Relaxed structures: Pb2ZrSnO6

The Zr and Sn atoms of Pb2ZrSnO6 were arranged in different patterns on the sites that they share. All patterns used one cell of 20 atoms with 4 of these sites, and the atoms and the lattice relaxed.

Pb2ZrSnO6 (Fmm2), relaxed in PBE:
{"group": "Fmm2", "cell": {"a": 8.322, "b": 8.325, "c": 8.399}, "sites": [["O", "4a", 0, 0, 0.2367], ["O", "4a", 0, 0, 0.7354], ["O", "8c", 0, 0.2488, 0.5029], ["O", "8d", 0.2488, 0, 0.5031], ["Pb", "8b", 0.25, 0.25, 0.1895], ["Sn", "4a", 0, 0, 0.4776], ["Zr", "4a", 0, 0, 0.975]]}

Pb2ZrSnO6 (Amm2), relaxed in PBE:
{"group": "Amm2", "cell": {"a": 4.178, "b": 8.301, "c": 8.403}, "sites": [["O", "2a", 0, 0, 0.2374], ["O", "2a", 0, 0, 0.7342], ["O", "2b", 0.5, 0, 0.0015], ["O", "2b", 0.5, 0, 0.5098], ["O", "4d", 0, 0.2489, 0.5025], ["Pb", "4e", 0.5, 0.2468, 0.1888], ["Sn", "2a", 0, 0, 0.4779], ["Zr", "2a", 0, 0, 0.9724]]}
